Computed properties of Cu4MnCdSn2S8 (Amm2)

Cu4MnCdSn2S8 was derived from Cu2MnSnS4 (I-42m) by replacing 50% of the Mn by Cd in an ordered pattern.

The geometry is from PBE (420 eV cutoff) under symmetry constraints. Values from the machine-learned potential PET-OMat-S and r2SCAN+rVV10 follow a separate relaxation.

Computing times, on virtual CPUs of a shared Intel Xeon (Granite Rapids) server
Method | k-points | One run
PBE | 5×5×4 | 2.7 min on 8 CPUs
r2SCAN+rVV10 | 5×5×4 | 98 s on 12 CPUs
HSE06 | 3×3×3 | 2.8 min on 12 CPUs
PET-OMat-S | n/a | under 1 s on 1 CPU
One run is the wall time to compute the 16-atom cell from scratch, at fixed geometry with those k-points, plus any analysis of its bands, orbitals and charges, which differs between methods.

The formation energy's elemental references include antiferromagnetic fcc Mn and the S8 molecule. The spins were started parallel, and another order may lie lower.

data_Cu4MnCdSn2S8
_symmetry_space_group_name_H-M 'Amm2'
_symmetry_Int_Tables_number 38
_cell_length_a 7.878
_cell_length_b 7.876
_cell_length_c 10.959
_cell_angle_alpha 90
_cell_angle_beta 90
_cell_angle_gamma 90
loop_
_atom_site_label
_atom_site_fract_x
_atom_site_fract_y
_atom_site_fract_z
S1 0 0.2442 0.3571
S2 0.5 0.2457 0.3679
S3 0.255 0 0.6343
S4 0.257 0 0.1408
Cd1 0 0 0.9996
Mn1 0.5 0 0.5009
Cu1 0.2549 0.2531 0.25
Sn1 0 0 0.499
Sn2 0.5 0 0.0006

Property | Method and value
Band gap (eV) | PBE gives 0.00, r2SCAN+rVV10 gives 0.24
Formation energy (eV/atom) | PBE gives −0.418, PET-OMat-S gives −0.422, r2SCAN+rVV10 gives −0.623
Spin moment per atom (μB) | PBE gives 0.31, r2SCAN+rVV10 gives 0.31
Volume per atom (Å³) | PBE gives 21.25, PET-OMat-S gives 21.13, r2SCAN+rVV10 gives 20.48
Bulk modulus (GPa) | PET-OMat-S gives 64

It has no band gap in PBE, and the states at the Fermi level are mainly S p and Cu d.

At 0 K, PET-OMat-S finds no imaginary vibration in a supercell of 64 atoms.